Relaxed structures: PtCu2

In PtCu2, every Pt atom was replaced by Ru or Ir. Each began in the structure of PtCu2, and the atoms and the lattice relaxed within its symmetry.

PtCu2 (I4/mmm), relaxed in r2SCAN:
{"group": "I4/mmm", "cell": {"a": 2.797, "c": 9.776}, "sites": [["Cu", "4e", 0, 0, 0.3256], ["Pt", "2a", 0, 0, 0]]}

RuCu2 (I4/mmm), relaxed in r2SCAN:
{"group": "I4/mmm", "cell": {"a": 2.535, "c": 11.469}, "sites": [["Cu", "4e", 0, 0, 0.3292], ["Ru", "2a", 0, 0, 0]]}

RuCu2 (I4/mmm), relaxed in PBEsol:
{"group": "I4/mmm", "cell": {"a": 2.531, "c": 11.359}, "sites": [["Cu", "4e", 0, 0, 0.3296], ["Ru", "2a", 0, 0, 0]]}

IrCu2 (I4/mmm), relaxed in r2SCAN:
{"group": "I4/mmm", "cell": {"a": 2.629, "c": 10.885}, "sites": [["Cu", "4e", 0, 0, 0.329], ["Ir", "2a", 0, 0, 0]]}
